Relaxed structures: In6NPSb4

In In6NPSb4, one Sb atom in 8 (site 1 of 2) was replaced by Ge or Sn. All runs used one cell of 24 atoms, in which the atoms and the lattice relaxed.

In6NPSb4 (Pmm2), relaxed in PBEsol:
{"group": "Pmm2", "cell": {"a": 4.32, "b": 13.163, "c": 6.109}, "sites": [["In", "1b", 0, 0.5, 0.0923], ["In", "1c", 0.5, 0, 0.5117], ["In", "2g", 0, 0.1592, 0.9687], ["In", "2h", 0.5, 0.3685, 0.4697], ["N", "1d", 0.5, 0.5, 0.2556], ["P", "1a", 0, 0, 0.7387], ["Sb", "2g", 0, 0.348, 0.7596], ["Sb", "2h", 0.5, 0.1766, 0.2528]]}

In6NPSb4 (Pmm2), relaxed in HSE06:
{"group": "Pmm2", "cell": {"a": 4.361, "b": 13.216, "c": 6.104}, "sites": [["In", "1b", 0, 0.5, 0.0839], ["In", "1c", 0.5, 0, 0.5144], ["In", "2g", 0, 0.1588, 0.9726], ["In", "2h", 0.5, 0.3684, 0.4698], ["N", "1d", 0.5, 0.5, 0.257], ["P", "1a", 0, 0, 0.7404], ["Sb", "2g", 0, 0.3465, 0.7568], ["Sb", "2h", 0.5, 0.1759, 0.2529]]}

Ge substituting for Sb (site 1 of 2) in In6NPSb4 (Pmm2), 1 in 8, relaxed in r2SCAN:
24
Lattice="-4.2552 -0.0015 -6.1808 4.2552 -0.0015 -6.1808 0 -13.1713 -0.0031" pbc="T T T"
In -0.006 -6.561 -11.85
In 2.128 -0.181 -9.24
In -2.128 -0.029 -9.168
P 0.013 -0.029 -7.766
Sb 0.006 -8.605 -7.659
Sb 0.046 -4.533 -7.67
In -0.019 -11.096 -6.378
In -4.114 -2.09 -6.296
In -0.141 -2.09 -6.296
In 0.006 -6.559 -5.67
Sb -2.128 -10.898 -4.555
Sb 2.128 -10.871 -4.603
N -2.128 -6.554 -4.611
N 2.128 -6.578 -4.592
Ge -2.128 -2.319 -4.594
Sb 2.128 -2.326 -4.627
In -2.128 -4.699 -3.437
In -2.128 -8.298 -3.316
In 2.128 -8.329 -3.302
In 2.128 -4.84 -3.267
P -0.013 -0.027 -1.585
Sb -0.006 -8.603 -1.479
Sb -0.046 -4.532 -1.489
In 0.019 -11.095 -0.197

Ge substituting for Sb (site 1 of 2) in In6NPSb4 (Pmm2), 1 in 8, relaxed in PBEsol:
24
Lattice="-4.2206 -0.0017 -6.156 4.2206 -0.0017 -6.156 0 -13.1108 -0.0036" pbc="T T T"
In -0.009 -6.528 -11.789
In 2.11 -0.176 -9.21
In -2.11 -0.035 -9.144
P 0.013 -0.028 -7.741
Sb 0.006 -8.558 -7.62
Sb 0.055 -4.518 -7.633
In -0.022 -11.045 -6.36
In -4.079 -2.08 -6.279
In -0.142 -2.08 -6.279
In 0.009 -6.526 -5.633
Sb 2.11 -10.817 -4.583
N -2.11 -6.525 -4.602
N 2.11 -6.548 -4.577
Ge -2.11 -2.313 -4.572
Sb 2.11 -2.33 -4.61
Sb -2.11 -10.84 -4.529
In -2.11 -4.685 -3.427
In -2.11 -8.255 -3.302
In 2.11 -8.29 -3.289
In 2.11 -4.824 -3.244
P -0.013 -0.027 -1.585
Sb -0.006 -8.557 -1.464
Sb -0.055 -4.516 -1.477
In 0.022 -11.043 -0.204

Ge substituting for Sb (site 1 of 2) in In6NPSb4 (Pmm2), 1 in 8, relaxed in HSE06:
24
Lattice="-4.2417 -0.0009 -6.1834 4.2417 -0.0009 -6.1834 0 -13.1478 -0.0019" pbc="T T T"
In -0.004 -6.551 -11.86
In 2.121 -0.168 -9.242
In -2.121 -0.024 -9.177
P 0.01 -0.023 -7.771
Sb 0.002 -8.589 -7.662
Sb 0.044 -4.528 -7.671
In -0.02 -11.074 -6.377
In -4.101 -2.086 -6.309
In -0.141 -2.086 -6.309
In 0.004 -6.55 -5.677
Sb -2.121 -10.872 -4.556
Sb 2.121 -10.848 -4.607
N 2.121 -6.568 -4.589
N -2.121 -6.547 -4.605
Ge -2.121 -2.317 -4.585
Sb 2.121 -2.325 -4.626
In -2.121 -4.701 -3.432
In -2.121 -8.282 -3.31
In 2.121 -8.314 -3.304
In 2.121 -4.835 -3.269
P -0.01 -0.023 -1.588
Sb -0.002 -8.588 -1.479
Sb -0.044 -4.527 -1.487
In 0.02 -11.073 -0.194

Sn substituting for Sb (site 1 of 2) in In6NPSb4 (Pmm2), 1 in 8, relaxed in r2SCAN:
24
Lattice="-4.2735 -0.0017 -6.2137 4.2735 -0.0017 -6.2137 0 -13.2723 -0.0035" pbc="T T T"
In 0.005 -6.631 -11.896
In 2.137 -0.049 -9.26
In -2.137 -13.271 -9.238
P 0.006 -13.25 -7.82
Sb 0.004 -8.666 -7.698
Sb 0.038 -4.609 -7.706
In -0.018 -11.156 -6.399
In -0.05 -2.104 -6.439
In -0.005 -6.629 -5.683
Sb -2.137 -10.946 -4.6
Sb 2.137 -10.933 -4.632
N -2.137 -6.674 -4.622
N 2.137 -6.631 -4.603
Sn -2.137 -2.361 -4.594
Sb 2.137 -2.337 -4.641
In -2.137 -4.88 -3.38
In -2.137 -8.402 -3.312
In 2.137 -8.384 -3.306
In 2.137 -4.885 -3.281
P -0.006 -13.248 -1.606
Sb -0.004 -8.664 -1.485
Sb -0.038 -4.607 -1.493
In 0.018 -11.154 -0.186
In 0.05 -2.102 -0.226

Sn substituting for Sb (site 1 of 2) in In6NPSb4 (Pmm2), 1 in 8, relaxed in PBEsol:
24
Lattice="-4.2348 -0.0024 -6.1911 4.2348 -0.0024 -6.1911 0 -13.2109 -0.0049" pbc="T T T"
In 0.002 -6.599 -11.837
In 2.117 -0.051 -9.236
In -2.117 -0.003 -9.214
P 0.006 -13.187 -7.799
Sb 0.002 -8.616 -7.663
Sb 0.042 -4.593 -7.67
In -0.021 -11.102 -6.388
In -0.052 -2.092 -6.424
In -0.002 -6.596 -5.645
Sb -2.117 -10.892 -4.579
Sb 2.117 -10.876 -4.617
N -2.117 -6.648 -4.614
N 2.117 -6.599 -4.593
Sn -2.117 -2.362 -4.57
Sb 2.117 -2.337 -4.624
In -2.117 -4.871 -3.367
In -2.117 -8.363 -3.299
In 2.117 -8.344 -3.297
In 2.117 -4.867 -3.265
P -0.006 -13.185 -1.608
Sb -0.002 -8.614 -1.472
Sb -0.042 -4.59 -1.479
In 0.021 -11.099 -0.197
In 0.052 -2.09 -0.233

Sn substituting for Sb (site 1 of 2) in In6NPSb4 (Pmm2), 1 in 8, relaxed in HSE06:
24
Lattice="-4.26 -0.001 -6.2149 4.26 -0.001 -6.2149 0 -13.2478 -0.0021" pbc="T T T"
In 0.007 -6.618 -11.904
In 2.13 -0.043 -9.262
In -2.13 -13.242 -9.242
P 0.005 -13.221 -7.821
Sb 0.003 -8.649 -7.699
Sb 0.035 -4.601 -7.706
In -0.019 -11.133 -6.398
In -0.051 -2.099 -6.447
In -0.007 -6.617 -5.689
Sb -2.13 -10.922 -4.601
Sb 2.13 -10.909 -4.633
N -2.13 -6.663 -4.617
N 2.13 -6.62 -4.599
Sn -2.13 -2.36 -4.583
Sb 2.13 -2.334 -4.64
In -2.13 -4.879 -3.373
In -2.13 -8.386 -3.311
In 2.13 -8.368 -3.306
In 2.13 -4.879 -3.281
P -0.005 -13.22 -1.606
Sb -0.003 -8.648 -1.484
Sb -0.035 -4.6 -1.491
In 0.019 -11.132 -0.183
In 0.051 -2.098 -0.232
